Relaxed structures: Ag3Cu2NiIn2

Hydrostatic pressure was applied to Ag3Cu2NiIn2. The atoms and the lattice relaxed at each pressure.

Ag3Cu2NiIn2 (R3m), at 5 GPa, relaxed in r2SCAN (VASP):
{"group": "R3m", "cell": {"a": 4.417, "c": 21.816}, "sites": [["Ag", "3a", 0, 0, 0.1272], ["Ag", "3a", 0, 0, 0.3719], ["Ag", "3a", 0, 0, 0.75], ["Cu", "3a", 0, 0, 0.2502], ["Cu", "3a", 0, 0, 0.8727], ["In", "3a", 0, 0, 0.5117], ["In", "3a", 0, 0, 0.9888], ["Ni", "3a", 0, 0, 0.6274]]}

Ag3Cu2NiIn2 (R3m), at 5 GPa, relaxed in PBEsol (VASP):
{"group": "R3m", "cell": {"a": 4.387, "c": 21.606}, "sites": [["Ag", "3a", 0, 0, 0.1269], ["Ag", "3a", 0, 0, 0.3723], ["Ag", "3a", 0, 0, 0.75], ["Cu", "3a", 0, 0, 0.2502], ["Cu", "3a", 0, 0, 0.8732], ["In", "3a", 0, 0, 0.5106], ["In", "3a", 0, 0, 0.9898], ["Ni", "3a", 0, 0, 0.6271]]}

Ag3Cu2NiIn2 (R3m), at 10 GPa, relaxed in r2SCAN (VASP):
{"group": "R3m", "cell": {"a": 4.371, "c": 21.553}, "sites": [["Ag", "3a", 0, 0, 0.2499], ["Ag", "3a", 0, 0, 0.6278], ["Ag", "3a", 0, 0, 0.873], ["Cu", "3a", 0, 0, 0.1269], ["Cu", "3a", 0, 0, 0.7499], ["In", "3a", 0, 0, 0.0108], ["In", "3a", 0, 0, 0.4888], ["Ni", "3a", 0, 0, 0.3728]]}

Ag3Cu2NiIn2 (R3m), at 10 GPa, relaxed in PBEsol (VASP):
{"group": "R3m", "cell": {"a": 4.343, "c": 21.368}, "sites": [["Ag", "3a", 0, 0, 0.1267], ["Ag", "3a", 0, 0, 0.3724], ["Ag", "3a", 0, 0, 0.7501], ["Cu", "3a", 0, 0, 0.2501], ["Cu", "3a", 0, 0, 0.8734], ["In", "3a", 0, 0, 0.5103], ["In", "3a", 0, 0, 0.9901], ["Ni", "3a", 0, 0, 0.627]]}

Ag3Cu2NiIn2 (R3m), at 15 GPa, relaxed in r2SCAN (VASP):
{"group": "R3m", "cell": {"a": 4.332, "c": 21.336}, "sites": [["Ag", "3a", 0, 0, 0.2499], ["Ag", "3a", 0, 0, 0.6277], ["Ag", "3a", 0, 0, 0.8732], ["Cu", "3a", 0, 0, 0.1267], ["Cu", "3a", 0, 0, 0.7499], ["In", "3a", 0, 0, 0.0105], ["In", "3a", 0, 0, 0.4891], ["Ni", "3a", 0, 0, 0.373]]}

Ag3Cu2NiIn2 (R3m), at 15 GPa, relaxed in PBEsol (VASP):
{"group": "R3m", "cell": {"a": 4.305, "c": 21.171}, "sites": [["Ag", "3a", 0, 0, 0.1267], ["Ag", "3a", 0, 0, 0.3725], ["Ag", "3a", 0, 0, 0.7501], ["Cu", "3a", 0, 0, 0.2501], ["Cu", "3a", 0, 0, 0.8735], ["In", "3a", 0, 0, 0.5101], ["In", "3a", 0, 0, 0.9902], ["Ni", "3a", 0, 0, 0.6268]]}

Ag3Cu2NiIn2 (R3m), at 20 GPa, relaxed in r2SCAN (VASP):
{"group": "R3m", "cell": {"a": 4.298, "c": 21.148}, "sites": [["Ag", "3a", 0, 0, 0.2499], ["Ag", "3a", 0, 0, 0.6276], ["Ag", "3a", 0, 0, 0.8733], ["Cu", "3a", 0, 0, 0.1266], ["Cu", "3a", 0, 0, 0.75], ["In", "3a", 0, 0, 0.0103], ["In", "3a", 0, 0, 0.4894], ["Ni", "3a", 0, 0, 0.3731]]}

Ag3Cu2NiIn2 (R3m), at 20 GPa, relaxed in PBEsol (VASP):
{"group": "R3m", "cell": {"a": 4.271, "c": 20.995}, "sites": [["Ag", "3a", 0, 0, 0.1266], ["Ag", "3a", 0, 0, 0.3725], ["Ag", "3a", 0, 0, 0.7501], ["Cu", "3a", 0, 0, 0.25], ["Cu", "3a", 0, 0, 0.8736], ["In", "3a", 0, 0, 0.5099], ["In", "3a", 0, 0, 0.9904], ["Ni", "3a", 0, 0, 0.6268]]}
